Relaxed structures: GaBAs2

Biaxial strain was applied to GaBAs2 in the (001) plane. Positive strain is tensile. The atoms and the rest of the lattice relaxed, so that the only stress is the imposed one.

GaBAs2 (P-4m2), relaxed in MS2 (VASP):
{"group": "P-4m2", "cell": {"a": 3.644, "c": 5.353}, "sites": [["As", "2g", 0, 0.5, 0.2864], ["B", "1c", 0.5, 0.5, 0.5], ["Ga", "1a", 0, 0, 0]]}

GaBAs2 (P-4m2), -2% biaxial strain in the (001) plane, relaxed in PBEsol (GPAW):
{"group": "P-4m2", "cell": {"a": 3.582, "c": 5.458}, "sites": [["As", "2g", 0, 0.5, 0.2901], ["B", "1c", 0.5, 0.5, 0.5], ["Ga", "1a", 0, 0, 0]]}

GaBAs2 (P-4m2), -2% biaxial strain in the (001) plane, relaxed in PBE (VASP):
{"group": "P-4m2", "cell": {"a": 3.618, "c": 5.49}, "sites": [["As", "2g", 0, 0.5, 0.2886], ["B", "1c", 0.5, 0.5, 0.5], ["Ga", "1a", 0, 0, 0]]}

GaBAs2 (P-4m2), -2% biaxial strain in the (001) plane, relaxed in MS2 (VASP):
{"group": "P-4m2", "cell": {"a": 3.571, "c": 5.405}, "sites": [["As", "2g", 0, 0.5, 0.287], ["B", "1c", 0.5, 0.5, 0.5], ["Ga", "1a", 0, 0, 0]]}

GaBAs2 (P-4m2), -1% biaxial strain in the (001) plane, relaxed in PBEsol (GPAW):
{"group": "P-4m2", "cell": {"a": 3.619, "c": 5.42}, "sites": [["As", "2g", 0, 0.5, 0.2896], ["B", "1c", 0.5, 0.5, 0.5], ["Ga", "1a", 0, 0, 0]]}

GaBAs2 (P-4m2), -1% biaxial strain in the (001) plane, relaxed in PBE (VASP):
{"group": "P-4m2", "cell": {"a": 3.655, "c": 5.457}, "sites": [["As", "2g", 0, 0.5, 0.2882], ["B", "1c", 0.5, 0.5, 0.5], ["Ga", "1a", 0, 0, 0]]}

GaBAs2 (P-4m2), -1% biaxial strain in the (001) plane, relaxed in MS2 (VASP):
{"group": "P-4m2", "cell": {"a": 3.607, "c": 5.38}, "sites": [["As", "2g", 0, 0.5, 0.2867], ["B", "1c", 0.5, 0.5, 0.5], ["Ga", "1a", 0, 0, 0]]}

GaBAs2 (P-4m2), +1% biaxial strain in the (001) plane, relaxed in PBEsol (GPAW):
{"group": "P-4m2", "cell": {"a": 3.692, "c": 5.346}, "sites": [["As", "2g", 0, 0.5, 0.2889], ["B", "1c", 0.5, 0.5, 0.5], ["Ga", "1a", 0, 0, 0]]}

GaBAs2 (P-4m2), +1% biaxial strain in the (001) plane, relaxed in PBE (VASP):
{"group": "P-4m2", "cell": {"a": 3.729, "c": 5.388}, "sites": [["As", "2g", 0, 0.5, 0.2875], ["B", "1c", 0.5, 0.5, 0.5], ["Ga", "1a", 0, 0, 0]]}

GaBAs2 (P-4m2), +1% biaxial strain in the (001) plane, relaxed in MS2 (VASP):
{"group": "P-4m2", "cell": {"a": 3.68, "c": 5.318}, "sites": [["As", "2g", 0, 0.5, 0.2861], ["B", "1c", 0.5, 0.5, 0.5], ["Ga", "1a", 0, 0, 0]]}

GaBAs2 (P-4m2), +2% biaxial strain in the (001) plane, relaxed in PBEsol (GPAW):
{"group": "P-4m2", "cell": {"a": 3.729, "c": 5.308}, "sites": [["As", "2g", 0, 0.5, 0.2886], ["B", "1c", 0.5, 0.5, 0.5], ["Ga", "1a", 0, 0, 0]]}

GaBAs2 (P-4m2), +2% biaxial strain in the (001) plane, relaxed in PBE (VASP):
{"group": "P-4m2", "cell": {"a": 3.766, "c": 5.353}, "sites": [["As", "2g", 0, 0.5, 0.2872], ["B", "1c", 0.5, 0.5, 0.5], ["Ga", "1a", 0, 0, 0]]}

GaBAs2 (P-4m2), +2% biaxial strain in the (001) plane, relaxed in MS2 (VASP):
{"group": "P-4m2", "cell": {"a": 3.717, "c": 5.283}, "sites": [["As", "2g", 0, 0.5, 0.2858], ["B", "1c", 0.5, 0.5, 0.5], ["Ga", "1a", 0, 0, 0]]}

GaBAs2 (P-4m2), +2% biaxial strain in the (001) plane, other dimensions held, relaxed in PBEsol (GPAW):
{"group": "P-4m2", "cell": {"a": 3.729, "c": 5.383}, "sites": [["As", "2g", 0, 0.5, 0.2884], ["B", "1c", 0.5, 0.5, 0.5], ["Ga", "1a", 0, 0, 0]]}

GaBAs2 (P-4m2), +2% biaxial strain in the (001) plane, other dimensions held, relaxed in PBE (VASP):
{"group": "P-4m2", "cell": {"a": 3.766, "c": 5.422}, "sites": [["As", "2g", 0, 0.5, 0.2872], ["B", "1c", 0.5, 0.5, 0.5], ["Ga", "1a", 0, 0, 0]]}

GaBAs2 (P-4m2), +2% biaxial strain in the (001) plane, other dimensions held, relaxed in MS2 (VASP):
{"group": "P-4m2", "cell": {"a": 3.717, "c": 5.353}, "sites": [["As", "2g", 0, 0.5, 0.2858], ["B", "1c", 0.5, 0.5, 0.5], ["Ga", "1a", 0, 0, 0]]}
